Computed properties of Ba2IrPdIn4 (Amm2)

The starting structure is a calculated one from the Open Quantum Materials Database.

Our DFT code relaxed the cell in r2SCAN, with our DFT code's soft PAW datasets, plane waves to 500 eV, Gaussian smearing of 0.1 eV. A copy was also relaxed with PBEsol (our DFT code) and the machine-learned potential PET-MAD-S 1.6.

Computing times, on virtual CPUs of a shared AMD EPYC server
Method | k-points | One run
r2SCAN (our DFT code) | 5×10×10 | 3.9 min on 1 CPU
r2SCAN (VASP) | 5×10×10 | not given
PBEsol (our DFT code) | 5×10×10 | 2.5 min on 1 CPU
TASK (VASP) | 5×10×10 | not given
r2SCAN+D3(BJ)-ATM (our DFT code) | 5×10×10 | 2.1 min on 1 CPU
HSE06 (our DFT code) | 5×10×10 | 93 s on 16 CPUs
PET-MAD-S 1.6 | n/a | under 1 s on 1 CPU
One run is the wall time to compute the 8-atom cell from scratch, at fixed geometry with those k-points, plus any analysis of its bands, orbitals and charges, which differs between methods.

The density of states is a broadened average over interpolated bands, and can be 20% or more from the value at the Fermi level itself.

data_Ba2IrPdIn4
_symmetry_space_group_name_H-M 'Amm2'
_symmetry_Int_Tables_number 38
_cell_length_a 8.09
_cell_length_b 4.529
_cell_length_c 11.674
_cell_angle_alpha 90
_cell_angle_beta 90
_cell_angle_gamma 90
loop_
_atom_site_label
_atom_site_fract_x
_atom_site_fract_y
_atom_site_fract_z
Pd1 0.5 0 0.8325
In1 0.1902 0 0.7226
In2 0.3029 0 0.3873
Ba1 0 0 0.0045
Ba2 0.5 0 0.1036
Ir1 0 0 0.2731

Property | r2SCAN | PBEsol | PET-MAD-S 1.6
Formation energy (eV/atom) | −0.593 | −0.501 | −0.601
Volume per atom (Å³) | 26.73 | 25.38 | 26.62
Bulk modulus (GPa) | n/a | 50 | 46
Density of states at E_F (states/eV per atom) | 0.44 | 0.42 | n/a
Shear modulus (GPa) | n/a | 25 | 21
Debye temperature from elasticity (K) | n/a | 194 | 178
Highest phonon at Γ (cm⁻¹) | n/a | 150 | 150

It has no band gap in r2SCAN. It has none in HSE06 either.

At 0 K, PBEsol finds no imaginary vibration at the zone centre.